Relaxed structures: ScGa2AlO6

The Al and Ga atoms of ScGa2AlO6 were arranged in different patterns on the sites that they share. All patterns used one cell of 20 atoms with 6 of these sites, and the atoms and the lattice relaxed.

ScGa2AlO6 (R3), R3 order with 46% unlike pairs, relaxed in PBE (Quantum ESPRESSO):
{"group": "R3", "cell": {"a": 5.084, "c": 13.561}, "sites": [["Al", "3a", 0, 0, 0.3516], ["Ga", "3a", 0, 0, 0.1423], ["Ga", "3a", 0, 0, 0.8544], ["O", "9b", 0.0271, 0.343, 0.4181], ["O", "9b", 0.055, 0.6903, 0.919], ["Sc", "3a", 0, 0, 0.6406]]}

ScGa2AlO6 (R3), R3 order with 54% unlike pairs, relaxed in PBE (Quantum ESPRESSO):
{"group": "R3", "cell": {"a": 5.076, "c": 27.332}, "sites": [["Al", "3a", 0, 0, 0.0755], ["Al", "3a", 0, 0, 0.1764], ["Ga", "3a", 0, 0, 0.4274], ["Ga", "3a", 0, 0, 0.572], ["Ga", "3a", 0, 0, 0.6795], ["Ga", "3a", 0, 0, 0.9263], ["O", "9b", 0.0104, 0.6519, 0.5411], ["O", "9b", 0.0171, 0.3047, 0.6241], ["O", "9b", 0.0186, 0.2956, 0.1247], ["O", "9b", 0.0217, 0.6761, 0.0438], ["Sc", "3a", 0, 0, 0.3212], ["Sc", "3a", 0, 0, 0.8206]]}

ScGa2AlO6 (R3), R3 order with 50% unlike pairs, relaxed in PBE (Quantum ESPRESSO):
{"group": "R3", "cell": {"a": 5.074, "c": 27.255}, "sites": [["Al", "3a", 0, 0, 0.0755], ["Al", "3a", 0, 0, 0.8229], ["Ga", "3a", 0, 0, 0.3228], ["Ga", "3a", 0, 0, 0.4279], ["Ga", "3a", 0, 0, 0.5727], ["Ga", "3a", 0, 0, 0.9274], ["O", "9b", 0.0283, 0.6718, 0.2903], ["O", "9b", 0.0354, 0.6866, 0.79], ["O", "9b", 0.0486, 0.3485, 0.043], ["O", "9b", 0.0553, 0.3642, 0.5398], ["Sc", "3a", 0, 0, 0.1797], ["Sc", "3a", 0, 0, 0.6818]]}

ScGa2AlO6 (R3), R3 order with 23% unlike pairs, relaxed in PBE (Quantum ESPRESSO):
{"group": "R3", "cell": {"a": 5.062, "c": 27.511}, "sites": [["Al", "3a", 0, 0, 0.0764], ["Al", "3a", 0, 0, 0.4247], ["Ga", "3a", 0, 0, 0.1784], ["Ga", "3a", 0, 0, 0.5736], ["Ga", "3a", 0, 0, 0.6808], ["Ga", "3a", 0, 0, 0.9262], ["O", "9b", 0.0014, 0.6929, 0.875], ["O", "9b", 0.0175, 0.3054, 0.6247], ["O", "9b", 0.0214, 0.3834, 0.789], ["O", "9b", 0.0272, 0.6738, 0.0446], ["Sc", "3a", 0, 0, 0.3213], ["Sc", "3a", 0, 0, 0.8183]]}
